Tetragonal MgY2Ag from first principles

The starting structure is a calculated one from the Alexandria database (agm003626211).

The geometry is from r2SCAN (our DFT code, 500 eV cutoff) under symmetry constraints. Values from the hybrid HSE06 (our DFT code) follow a separate relaxation.

Computing times, on virtual CPUs of a shared AMD EPYC server
Method | k-points | One run
r2SCAN (our DFT code) | 11×11×6 | 38 s on 1 CPU
LAK (VASP) | 11×11×6 | not given
OFR2 (VASP) | 11×11×6 | not given
HISS (our DFT code) | 9×9×5 | 34 s on 4 CPUs
HSE06 (our DFT code) | 9×9×5 | 34 s on 4 CPUs
One run is the wall time to compute the 4-atom cell from scratch, at fixed geometry with those k-points, plus any analysis of its bands, orbitals and charges, which differs between methods.

The plasma energy is the unscreened one, from the bands' slopes on the Fermi surface, which was sampled on a fine grid of its own, and not on the k-mesh. It is not the plasmon's energy, which is shifted by transitions between bands. Among metals that have been measured, Drude fits to optical data mostly come within 10% of such values for simple and noble metals. They are up to about 40% lower for transition metals and their compounds, and lower still for strongly correlated ones. The mean over directions is a root mean square. The resistivity is only the part that phonons cause in a perfect, ordered crystal, by the Boltzmann equation with harmonic phonons and no thermal expansion. In tests, half of 74 compounds measured 1.1 to 2 times r2SCAN's value, or 1.2 to 2.1 times PBEsol's, in part from their defects. A quarter measured more, carbides often several times as much, and a few about a third less than was computed. The mean over directions is the inverse of the mean conductivity, and is near a polycrystal's value. HSE06 tends to make a metal's bands too wide and its moments too large, so a GGA is often nearer to measurement.

The crystal is tetragonal (P4/mmm). Its primitive cell in JSON:
{"lattice_angstrom": [[3.71, 0.0, 0.0], [0.0, 3.71, 0.0], [0.0, 0.0, 7.455]], "species": ["Mg", "Y", "Y", "Ag"], "fractional": [[0.5, 0.5, 0.0], [0.0, 0.0, 0.2649], [0.0, 0.0, 0.7351], [0.5, 0.5, 0.5]]}

Property | r2SCAN | HSE06
Formation energy (eV/atom) | −0.223 | −0.239
Volume per atom (Å³) | 25.65 | 25.80
Resistivity from phonons at 300 K (mean over directions), in μΩ cm | 41.6 | n/a
Drude plasma energy (mean over directions), in eV | 3.67 | n/a

It has no band gap in r2SCAN, and the states at the Fermi level are mainly Y d. It has none in HISS or HSE06 either. Local-orbital LDA in the program SIESTA disagrees on the volume per atom, giving 23.48 Å³.

At 0 K, r2SCAN finds no imaginary vibration in a supercell of 128 atoms.